Relaxed structures: In2BiTe

One point defect at a time was put into In2BiTe: In vacancy; Bi-on-In antisite; Bi interstitial. The perfect cell has 28 atoms. Its lattice was held, and the atoms relaxed.

A neutral In vacancy in In2BiTe (R-3m), 28-atom cell, relaxed in r2SCAN (VASP):
{"group": "R3", "cell": {"a": 11.585, "c": 21.97}, "sites": [["Bi", "3a", 0, 0, 0.5698], ["Bi", "9b", 0.0326, 0.8411, 0.2457], ["Bi", "9b", 0.1472, 0.4282, 0.5674], ["In", "3a", 0, 0, 0.8189], ["In", "9b", 0.0137, 0.7715, 0.4975], ["In", "9b", 0.0596, 0.8154, 0.9881], ["In", "9b", 0.1315, 0.4196, 0.8165], ["In", "9b", 0.1395, 0.4216, 0.317], ["Te", "3a", 0, 0, 0.0702], ["Te", "9b", 0.0488, 0.8092, 0.7346], ["Te", "9b", 0.1414, 0.4234, 0.0731]]}

A neutral In vacancy in In2BiTe (R-3m), 28-atom cell, relaxed in PBEsol (VASP):
{"group": "R3", "cell": {"a": 11.368, "c": 22.116}, "sites": [["Bi", "3a", 0, 0, 0.5724], ["Bi", "9b", 0.0307, 0.8453, 0.2462], ["Bi", "9b", 0.147, 0.4291, 0.5681], ["In", "3a", 0, 0, 0.8172], ["In", "9b", 0.0174, 0.7756, 0.4954], ["In", "9b", 0.0593, 0.8141, 0.989], ["In", "9b", 0.1284, 0.4205, 0.8151], ["In", "9b", 0.1391, 0.4197, 0.3183], ["Te", "3a", 0, 0, 0.07], ["Te", "9b", 0.0495, 0.8094, 0.7348], ["Te", "9b", 0.145, 0.4335, 0.0727]]}

A neutral Bi-on-In antisite in In2BiTe (R-3m), 28-atom cell, relaxed in r2SCAN (VASP):
{"group": "R3", "cell": {"a": 11.585, "c": 21.97}, "sites": [["Bi", "3a", 0, 0, 0.3133], ["Bi", "3a", 0, 0, 0.5722], ["Bi", "9b", 0.0506, 0.806, 0.2383], ["Bi", "9b", 0.1434, 0.431, 0.5719], ["In", "3a", 0, 0, 0.8226], ["In", "9b", 0.0442, 0.8086, 0.9868], ["In", "9b", 0.0565, 0.8201, 0.4867], ["In", "9b", 0.1396, 0.4303, 0.3206], ["In", "9b", 0.1461, 0.4288, 0.8234], ["Te", "3a", 0, 0, 0.0732], ["Te", "9b", 0.0454, 0.8081, 0.7384], ["Te", "9b", 0.136, 0.416, 0.0735]]}

A neutral Bi-on-In antisite in In2BiTe (R-3m), 28-atom cell, relaxed in PBEsol (VASP):
{"group": "R3", "cell": {"a": 11.368, "c": 22.116}, "sites": [["Bi", "3a", 0, 0, 0.3133], ["Bi", "3a", 0, 0, 0.5723], ["Bi", "9b", 0.0521, 0.8027, 0.2378], ["Bi", "9b", 0.1428, 0.4313, 0.5719], ["In", "3a", 0, 0, 0.8213], ["In", "9b", 0.0429, 0.808, 0.9882], ["In", "9b", 0.0562, 0.8204, 0.4853], ["In", "9b", 0.1397, 0.4303, 0.3226], ["In", "9b", 0.1469, 0.4305, 0.823], ["Te", "3a", 0, 0, 0.0729], ["Te", "9b", 0.0455, 0.8084, 0.7388], ["Te", "9b", 0.1386, 0.418, 0.0725]]}

A neutral Bi interstitial in In2BiTe (R-3m), 28-atom cell, relaxed in r2SCAN (VASP):
29
Lattice="4.3786 -5.056 -7.3234 -6.5679 -1.264 -7.3234 2.1893 6.32 -7.3234" pbc="T T T"
In 0.135 -0.05 -16.567
Bi -2.335 1.467 -14.894
Bi 0.047 -2.658 -14.678
Bi 2.394 1.166 -14.622
Bi -4.314 5.017 -14.569
In -0.237 0.137 -13.454
Bi 2.431 -1.533 -12.913
In 0.057 -5.096 -12.833
In -2.546 -1.514 -12.806
In 4.468 2.409 -12.755
In -4.243 2.518 -12.823
In 0.254 2.965 -12.803
Te -2.125 -3.825 -10.969
Te -4.32 0.067 -10.957
Te -2.047 3.759 -10.989
Te 2.229 -4.027 -10.88
Te 4.562 -0.085 -10.926
Te 2.371 3.726 -10.883
Te 0.098 -0.052 -10.633
In -0.067 -2.665 -9.143
In 4.302 -2.632 -9.109
In -4.228 -2.318 -9.116
In 2.437 0.971 -9.131
In -2.063 1.415 -9.131
In 0.177 4.885 -9.067
Bi -2.085 -1.113 -7.362
Bi 2.104 -1.462 -7.324
Bi 0.257 2.379 -7.309
In 0.098 -0.059 -5.413

A neutral Bi interstitial in In2BiTe (R-3m), 28-atom cell, relaxed in PBEsol (VASP):
29
Lattice="4.2966 -4.9613 -7.3719 -6.4449 -1.2403 -7.3719 2.1483 6.2017 -7.3719" pbc="T T T"
In 0.103 -0.013 -16.685
Bi -2.383 1.423 -14.985
Bi -0.025 -2.623 -14.779
Bi 2.419 1.188 -14.755
Bi -4.21 4.898 -14.675
In -0.172 0.185 -13.623
Bi 2.379 -1.519 -12.994
In 0.069 -4.998 -12.909
In -2.527 -1.404 -12.93
In 0.272 2.947 -12.874
In 4.415 2.331 -12.804
In -4.152 2.483 -12.822
Te -2.097 -3.746 -11.085
Te -2 3.735 -11.055
Te 2.181 -3.946 -10.952
Te 4.45 -0.121 -11
Te -4.234 0.088 -10.97
Te 2.368 3.61 -10.911
Te -0.004 -0.054 -10.781
In -0.08 -2.615 -9.266
In 4.201 -2.597 -9.177
In -4.068 -2.296 -9.183
In 2.32 0.891 -9.242
In -2.035 1.46 -9.18
In 0.196 4.745 -9.132
Bi 2.012 -1.49 -7.363
Bi -1.99 -1.029 -7.41
Bi 0.312 2.276 -7.328
In 0.128 -0.088 -5.335
